Crystal record: SrMo2Si2C (P4/mmm)

The starting structure is a calculated one from the Alexandria database (agm002140574).

The geometry is from r2SCAN (our DFT code, 500 eV cutoff) under symmetry constraints. Values from the hybrid HSE06 (our DFT code) follow a separate relaxation.

Computing times, on virtual CPUs of a shared AMD EPYC server
Method | k-points | One run
r2SCAN (our DFT code) | 8×8×6 | 37 s on 1 CPU
LAK (VASP) | 8×8×6 | not given
HSE06 (our DFT code) | 7×7×5 | 45 s on 2 CPUs
PBEsol+DMFT (w2dynamics) | 10×10×8 | not given
One run is the wall time to compute the 6-atom cell from scratch, at fixed geometry with those k-points, plus any analysis of its bands, orbitals and charges, which differs between methods. DMFT's k-points and times are for primitive cells, which can have fewer atoms, and one run covers its bands and all the iterations of its loop.

The formation energy's elemental references include diamond-cubic C. The plasma energy is the unscreened one, from the bands' slopes on the Fermi surface, which was sampled on a fine grid of its own, and not on the k-mesh. It is not the plasmon's energy, which is shifted by transitions between bands. Among metals that have been measured, Drude fits to optical data mostly come within 10% of such values for simple and noble metals. They are up to about 40% lower for transition metals and their compounds, and lower still for strongly correlated ones. The mean over directions is a root mean square, and can be far from the value in any one direction: here the values in the basal plane and along c differ by a factor of up to 1.7. The resistivity is only the part that phonons cause in a perfect, ordered crystal, by the Boltzmann equation with harmonic phonons and no thermal expansion. In tests, half of 74 compounds measured 1.1 to 2 times r2SCAN's value, or 1.2 to 2.1 times PBEsol's, in part from their defects. A quarter measured more, carbides often several times as much, and a few about a third less than was computed. The mean over directions is the inverse of the mean conductivity, and is near a polycrystal's value. HSE06 tends to make a metal's bands too wide and its moments too large, so a GGA is often nearer to measurement.

Property | Method and value
Formation energy (eV/atom) | r2SCAN gives −0.330, HSE06 gives −0.286
Volume per atom (Å³) | r2SCAN gives 16.54, HSE06 gives 16.32
Resistivity from phonons at 300 K (mean over directions), in μΩ cm | r2SCAN gives 39.9
Drude plasma energy (mean over directions), in eV | r2SCAN gives 3.63

It has no band gap in r2SCAN, and the states at the Fermi level are mainly Mo d. It has none in HSE06 either. Dynamical mean-field theory (PBEsol+DMFT in w2dynamics; U = 3.2 eV and J = 0.53 eV on Mo d) describes the paramagnet at 600 K. Such results depend on U and J. The paramagnet is a Fermi liquid. It has a mass enhancement of 1.1 and no large unscreened d moment.

At 0 K, r2SCAN finds no imaginary vibration in a supercell of 108 atoms.

The crystal is tetragonal (P4/mmm). Its primitive cell in POSCAR format:
SrMo2Si2C
1.0
4.2135 0 0
0 4.2135 0
0 0 5.5909
C Si Sr Mo
1 2 1 2
Direct
0 0 0.5
0.5 0.5 0.2258
0.5 0.5 0.7742
0 0 0
0 0.5 0.5
0.5 0 0.5